Relaxed structures: Ta2V2C3

In Ta2V2C3, a fraction x of the V atoms was replaced by Hf. Every composition used one cell of 14 atoms with 4 of these sites, and the atoms and the lattice relaxed.

Ta2V2C3 (P-1), relaxed in r2SCAN (VASP):
{"group": "P-1", "cell": {"a": 3.067, "b": 5.207, "c": 5.387, "alpha": 105.43, "beta": 106.54, "gamma": 90.01}, "sites": [["C", "1a", 0, 0, 0], ["C", "2i", 0.2475, 0.7471, 0.495], ["Ta", "2i", 0.3831, 0.1427, 0.7664], ["V", "2i", 0.1465, 0.3522, 0.2929]]}

Ta2V2C3 (P-1), relaxed in PBEsol (VASP):
{"group": "P-1", "cell": {"a": 3.048, "b": 5.175, "c": 5.351, "alpha": 105.14, "beta": 106.54, "gamma": 90.02}, "sites": [["C", "1a", 0, 0, 0], ["C", "2i", 0.2479, 0.7463, 0.4958], ["Ta", "2i", 0.3826, 0.1424, 0.7652], ["V", "2i", 0.1458, 0.3527, 0.2916]]}

Ta4HfV3C6 (P1), relaxed in PBEsol (VASP):
14
Lattice="5.1232 1.5395 0.1287 -1.2802 3.084 5.1129 -1.2772 -3.0843 5.1139" pbc="T T T"
C 2.264 1.565 1.381
Hf 0.836 -0.003 1.942
V 2.877 1.551 3.365
C 1.669 0.001 3.936
Ta 0.145 -1.542 4.514
Ta 0.144 1.541 4.5
C -1.272 0.006 5.123
Ta 2.422 3.074 5.828
Ta 2.449 0.009 5.866
C 0.979 1.515 6.481
V -0.261 -0.003 6.996
V 1.559 1.529 8.463
C 0.334 -0.003 8.961
C 2.536 1.535 10.245

Ta2HfVC3 (P1), relaxed in r2SCAN (VASP):
14
Lattice="5.1699 1.5684 0.1995 -1.2236 3.1358 5.2601 -1.2239 -3.1369 5.2608" pbc="T T T"
C 0.018 0 0.099
V 1.005 0 1.96
Hf 3.068 1.568 3.436
C 1.622 -0.001 4.016
Ta 0.195 -1.569 4.711
Ta 0.195 1.568 4.711
C -1.206 -0.001 5.36
Ta 2.495 0 6.018
Ta 2.495 3.136 6.017
C 0.988 -1.568 6.662
C 0.988 1.568 6.661
V -0.219 -0.001 7.22
Hf 1.845 1.567 8.696
C 0.398 -0.001 9.276

Ta2HfVC3 (started in P1), relaxed in PBEsol (VASP):
{"group": "Cm", "cell": {"a": 10.281, "b": 3.118, "c": 5.371, "beta": 100.82}, "sites": [["C", "2a", 0.004, 0, 0.0191], ["C", "2a", 0.2434, 0.5, 0.2484], ["C", "2a", 0.2447, 0, 0.7436], ["Hf", "2a", 0.3713, 0.5, 0.6252], ["Ta", "2a", 0.1236, 0.5, 0.8859], ["Ta", "2a", 0.3728, 0, 0.1155], ["V", "2a", 0.14, 0, 0.3623]]}

Ta4Hf3VC6 (P1), relaxed in PBEsol (VASP):
14
Lattice="5.187 1.5653 0.2489 -1.1817 3.1358 5.3342 -1.1792 -3.1339 5.3336" pbc="T T T"
C 0.003 0.004 0.004
C 2.344 1.561 1.502
Hf 0.88 0.006 2.085
V 2.954 1.564 3.589
C 1.738 0.024 4.15
C 1.744 3.11 4.132
Ta 0.283 -1.569 4.827
Ta 0.258 1.567 4.8
C 3.99 1.561 5.479
Ta 2.579 0.003 6.105
Ta 2.57 3.129 6.091
C 1.114 1.574 6.757
Hf -0.273 -0.008 7.388
Hf 1.958 1.578 8.839

Ta2Hf2C3 (C2/m), relaxed in r2SCAN (VASP):
{"group": "C2/m", "cell": {"a": 10.536, "b": 3.181, "c": 5.568, "beta": 98.61}, "sites": [["C", "2a", 0, 0, 0], ["C", "4i", 0.2489, 0.5, 0.2453], ["Hf", "4i", 0.1296, 0, 0.3757], ["Ta", "4i", 0.1271, 0.5, 0.8967]]}

Ta2Hf2C3 (C2/m), relaxed in PBEsol (VASP):
{"group": "C2/m", "cell": {"a": 10.473, "b": 3.162, "c": 5.54, "beta": 98.65}, "sites": [["C", "2a", 0, 0, 0], ["C", "4i", 0.2494, 0.5, 0.2454], ["Hf", "4i", 0.1295, 0, 0.3754], ["Ta", "4i", 0.1272, 0.5, 0.8962]]}
